Tetragonal TiVCr2C2 from first principles

This crystal was derived from TiWCr2C2 (P4mm; itself made from NbCrN by substitution) by replacing W by V.

Method
PBEsol: plane-wave DFT (VASP), gave the structure
SevenNet-0: machine-learned potential, relaxed for itself

Computing times, on virtual CPUs of a shared server
Method | k-points | One run
PBEsol (VASP) | 13×13×6 | 2.7 min on 1 CPU
SevenNet-0 | n/a | under 1 s on 1 CPU
One run is the wall time to compute the 6-atom cell from scratch, at fixed geometry with those k-points, plus any analysis of its bands, orbitals and charges, which differs between methods.

The density of states is a broadened average over interpolated bands, and can be 20% or more from the value at the Fermi level itself. The properties listed below are for a state with no moment on Cr. The formation energy's elemental references include diamond-cubic C.

Properties
Property | PBEsol | SevenNet-0
Formation energy (eV/atom) | −0.490 | −0.519
Volume per atom (Å³) | 10.19 | 10.57
Bulk modulus (GPa) | n/a | 304
Density of states at E_F (states/eV per atom) | 0.45 | n/a

It has no band gap in PBEsol, and the states at the Fermi level are mainly Cr d and V d.

Stability
At 0 K, SevenNet-0 finds no imaginary vibration in a supercell of 24 atoms.

Structure
The crystal is tetragonal (P4mm). Its primitive cell in extended XYZ format, in Å:
6
Lattice="2.0949 0 2.0949 2.0949 0 -2.0949 0 6.9634 0" pbc="T T T"
C 0 1.055 0
C 2.095 5.94 0
Ti 0 5.945 0
Cr 0 2.944 0
Cr 2.095 4.016 0
V 2.095 0.99 0